Crystal record: TaAu5 (C2/m)

TaAu5 was derived from TaPt5 (C2/m) by replacing Pt by Au.

Method
We optimised the atoms and lattice with plane-wave r2SCAN in our DFT code, keeping the symmetry. For comparison we relaxed it with the hybrid HSE06 (our DFT code) and PBEsol (our DFT code).

Computing times, on virtual CPUs of a shared AMD EPYC server
Method | k-points | One run
r2SCAN (our DFT code) | 11×11×7 | 1.8 min on 1 CPU
r2SCAN (VASP) | 11×11×7 | not given
PBEsol (our DFT code) | 11×11×7 | 81 s on 1 CPU
r2SCAN+rVV10 (our DFT code) | 11×11×7 | 67 s on 1 CPU
HSE06 (our DFT code) | 9×9×6 | 43 s on 8 CPUs
One run is the wall time to compute the 6-atom cell from scratch, at fixed geometry with those k-points, plus any analysis of its bands, orbitals and charges, which differs between methods.

A machine-learned potential finds that this structure, once disturbed, distorts and gains at least 25 meV per atom. HSE06 tends to make a metal's bands too wide and its moments too large, so a GGA is often nearer to measurement. The density of states is a broadened average over interpolated bands, and can be 20% or more from the value at the Fermi level itself.

Structure
The crystal is monoclinic (C2/m). Its primitive cell in JSON:
{"lattice_angstrom": [[4.9501, 0.175, -0.1097], [3.4946, 3.5103, -0.1097], [-1.8588, -0.8112, 6.357]], "species": ["Ta", "Au", "Au", "Au", "Au", "Au"], "fractional": [[0.0, 0.0, 0.0], [0.0, 0.0, 0.5], [0.3315, 0.3315, 0.1559], [0.6685, 0.6685, 0.8441], [0.3401, 0.3401, 0.6784], [0.6599, 0.6599, 0.3216]]}

Properties
Formation energy (eV/atom): r2SCAN gives 0.019, HSE06 gives 0.037, PBEsol gives −0.010
Volume per atom (Å³): r2SCAN gives 17.63, HSE06 gives 17.61, PBEsol gives 17.13
Bulk modulus (GPa): HSE06 gives 154, PBEsol gives 181
Density of states at E_F (states/eV per atom): r2SCAN gives 0.37, HSE06 gives 0.26, PBEsol gives 0.41

It has no band gap in r2SCAN, and the states at the Fermi level are mainly Ta d and Au d. It has none in HSE06 either. The force field EAM has no result, as it relaxes the crystal to another structure.

Stability
At 0 K, r2SCAN finds no imaginary vibration at the zone centre, though the machine-learned potential MACE-MPA-0 finds a vibration that is very soft or unstable.